Relaxed structures: Ga6AlPSb6

In Ga6AlPSb6, every Ga atom was replaced by B or In. Each began in the structure of Ga6AlPSb6, and the atoms and the lattice relaxed within its symmetry.

B6AlPSb6 (Imm2), relaxed in PBEsol:
{"group": "Imm2", "cell": {"a": 3.714, "b": 25.853, "c": 5.298}, "sites": [["Al", "2a", 0, 0, 0.9443], ["B", "4d", 0, 0.1462, 0.0094], ["B", "4d", 0, 0.2876, 0.0095], ["B", "4d", 0, 0.4319, 0.0076], ["P", "2b", 0, 0.5, 0.1814], ["Sb", "4d", 0, 0.0764, 0.2621], ["Sb", "4d", 0, 0.2163, 0.261], ["Sb", "4d", 0, 0.359, 0.2626]]}

In6AlPSb6 (Imm2), relaxed in PBEsol:
{"group": "Imm2", "cell": {"a": 4.492, "b": 31.711, "c": 6.334}, "sites": [["Al", "2a", 0, 0, 0.9636], ["In", "4d", 0, 0.1393, 0.0077], ["In", "4d", 0, 0.2881, 0.0056], ["In", "4d", 0, 0.4383, 0.0096], ["P", "2b", 0, 0.5, 0.2762], ["Sb", "4d", 0, 0.0637, 0.241], ["Sb", "4d", 0, 0.2137, 0.2462], ["Sb", "4d", 0, 0.3625, 0.2451]]}

In6AlPSb6 (Imm2), held on the lattice of Ga6AlPSb6, relaxed in r2SCAN:
{"group": "Imm2", "cell": {"a": 4.272, "b": 29.916, "c": 6.024}, "sites": [["Al", "2a", 0, 0, 0.0457], ["In", "4d", 0, 0.1409, 0.9875], ["In", "4d", 0, 0.2909, 0.9935], ["In", "4d", 0, 0.44, 0.9952], ["P", "2b", 0, 0.5, 0.7143], ["Sb", "4d", 0, 0.0633, 0.7629], ["Sb", "4d", 0, 0.216, 0.7534], ["Sb", "4d", 0, 0.365, 0.7526]]}

In6AlPSb6 (Imm2), held on the lattice of Ga6AlPSb6, relaxed in PBEsol:
{"group": "Imm2", "cell": {"a": 4.26, "b": 29.808, "c": 5.999}, "sites": [["Al", "2a", 0, 0, 0.953], ["In", "4d", 0, 0.1435, 0.0159], ["In", "4d", 0, 0.2945, 0.0028], ["In", "4d", 0, 0.4414, 0.0012], ["P", "2b", 0, 0.5, 0.2886], ["Sb", "4d", 0, 0.0644, 0.2341], ["Sb", "4d", 0, 0.2193, 0.2475], ["Sb", "4d", 0, 0.3673, 0.2527]]}
